Tetragonal Ti7Mo from first principles

This crystal was built from Ta7Mo (P4/mmm) by replacing Ta by Ti.

The geometry is from r2SCAN (VASP, 500 eV cutoff) under symmetry constraints. Values from PBEsol (VASP) and the machine-learned potential PET-OMAD-S follow a separate relaxation.

Computing times, on virtual CPUs of a shared AMD EPYC server
Method | k-points | One run
r2SCAN (VASP) | 8×8×6 | 5.6 min on 2 CPUs
PBEsol (VASP) | 8×8×6 | 4.2 min on 1 CPU
PET-OMAD-S | n/a | under 1 s on 1 CPU
One run is the wall time to compute the 8-atom cell from scratch, at fixed geometry with those k-points, plus any analysis of its bands, orbitals and charges, which differs between methods.

A machine-learned potential finds that this structure, once disturbed, distorts and gains at least 19 meV per atom. The density of states is a broadened average over interpolated bands, and can be 20% or more from the value at the Fermi level itself.

Formation energy (eV/atom): r2SCAN gives 0.059, PBEsol gives 0.031, PET-OMAD-S gives 0.041
Volume per atom (Å³): r2SCAN gives 16.88, PBEsol gives 16.21, PET-OMAD-S gives 16.21
Bulk modulus (GPa): PET-OMAD-S gives 107
Density of states at E_F (states/eV per atom): r2SCAN gives 1.86, PBEsol gives 1.87

It has no band gap in r2SCAN, and the states at the Fermi level are mainly Ti d.

At 0 K, PET-OMAD-S finds a vibration that is very soft or unstable. In r2SCAN it is unstable against its elements.

The crystal is tetragonal (P4/mmm). Its primitive cell in extended XYZ format, in Å:
8
Lattice="-4.5492 0 0 0 -4.5492 0 0 0 6.5248" pbc="T T T"
Mo -2.275 -2.275 3.262
Ti 0 0 0
Ti 0 0 3.262
Ti -2.275 -2.275 0
Ti 0 -2.275 1.754
Ti 0 -2.275 4.771
Ti -2.275 0 1.754
Ti -2.275 0 4.771